Relaxed structures: Mg2Sc6C

In Mg2Sc6C, one C atom in 4 was replaced by B or N. All runs used one cell of 36 atoms, in which the atoms and the lattice relaxed.

Mg2Sc6C (Fm-3m), relaxed in HSE06:
{"group": "Fm-3m", "cell": {"a": 9.239}, "sites": [["C", "4a", 0, 0, 0], ["Mg", "8c", 0.25, 0.25, 0.25], ["Sc", "24e", 0, 0, 0.243]]}

Mg2Sc6C (Fm-3m), relaxed in HSE12s:
{"group": "Fm-3m", "cell": {"a": 9.249}, "sites": [["C", "4a", 0, 0, 0], ["Mg", "8c", 0.25, 0.25, 0.25], ["Sc", "24e", 0, 0, 0.2429]]}

B substituting for C in Mg2Sc6C (Fm-3m), 1 in 4, relaxed in r2SCAN:
{"group": "Pm-3m", "cell": {"a": 9.276}, "sites": [["B", "1a", 0, 0, 0], ["C", "3c", 0, 0.5, 0.5], ["Mg", "8g", 0.2506, 0.2506, 0.2506], ["Sc", "6e", 0, 0, 0.2496], ["Sc", "6f", 0.2436, 0.5, 0.5], ["Sc", "12h", 0, 0.2575, 0.5]]}

B substituting for C in Mg2Sc6C (Fm-3m), 1 in 4, relaxed in PBEsol:
{"group": "Pm-3m", "cell": {"a": 9.18}, "sites": [["B", "1a", 0, 0, 0], ["C", "3c", 0, 0.5, 0.5], ["Mg", "8g", 0.2504, 0.2504, 0.2504], ["Sc", "6e", 0, 0, 0.2504], ["Sc", "6f", 0.2438, 0.5, 0.5], ["Sc", "12h", 0, 0.2571, 0.5]]}

B substituting for C in Mg2Sc6C (Fm-3m), 1 in 4, relaxed in HSE06:
{"group": "Pm-3m", "cell": {"a": 9.275}, "sites": [["B", "1a", 0, 0, 0], ["C", "3c", 0, 0.5, 0.5], ["Mg", "8g", 0.2509, 0.2509, 0.2509], ["Sc", "6e", 0, 0, 0.2489], ["Sc", "6f", 0.2434, 0.5, 0.5], ["Sc", "12h", 0, 0.258, 0.5]]}

B substituting for C in Mg2Sc6C (Fm-3m), 1 in 4, relaxed in HSE12s:
{"group": "Pm-3m", "cell": {"a": 9.286}, "sites": [["B", "1a", 0, 0, 0], ["C", "3c", 0, 0.5, 0.5], ["Mg", "8g", 0.2508, 0.2508, 0.2508], ["Sc", "6e", 0, 0, 0.2489], ["Sc", "6f", 0.2432, 0.5, 0.5], ["Sc", "12h", 0, 0.2581, 0.5]]}

N substituting for C in Mg2Sc6C (Fm-3m), 1 in 4, relaxed in r2SCAN:
{"group": "Pm-3m", "cell": {"a": 9.214}, "sites": [["C", "3c", 0, 0.5, 0.5], ["Mg", "8g", 0.2491, 0.2491, 0.2491], ["N", "1a", 0, 0, 0], ["Sc", "6e", 0, 0, 0.2408], ["Sc", "6f", 0.2434, 0.5, 0.5], ["Sc", "12h", 0, 0.2556, 0.5]]}

N substituting for C in Mg2Sc6C (Fm-3m), 1 in 4, relaxed in PBEsol:
{"group": "Pm-3m", "cell": {"a": 9.123}, "sites": [["C", "3c", 0, 0.5, 0.5], ["Mg", "8g", 0.2492, 0.2492, 0.2492], ["N", "1a", 0, 0, 0], ["Sc", "6e", 0, 0, 0.2408], ["Sc", "6f", 0.244, 0.5, 0.5], ["Sc", "12h", 0, 0.2552, 0.5]]}

N substituting for C in Mg2Sc6C (Fm-3m), 1 in 4, relaxed in HSE06:
{"group": "Pm-3m", "cell": {"a": 9.212}, "sites": [["C", "3c", 0, 0.5, 0.5], ["Mg", "8g", 0.249, 0.249, 0.249], ["N", "1a", 0, 0, 0], ["Sc", "6e", 0, 0, 0.2403], ["Sc", "6f", 0.2425, 0.5, 0.5], ["Sc", "12h", 0, 0.2562, 0.5]]}

N substituting for C in Mg2Sc6C (Fm-3m), 1 in 4, relaxed in HSE12s:
{"group": "Pm-3m", "cell": {"a": 9.222}, "sites": [["C", "3c", 0, 0.5, 0.5], ["Mg", "8g", 0.249, 0.249, 0.249], ["N", "1a", 0, 0, 0], ["Sc", "6e", 0, 0, 0.2401], ["Sc", "6f", 0.2424, 0.5, 0.5], ["Sc", "12h", 0, 0.2563, 0.5]]}
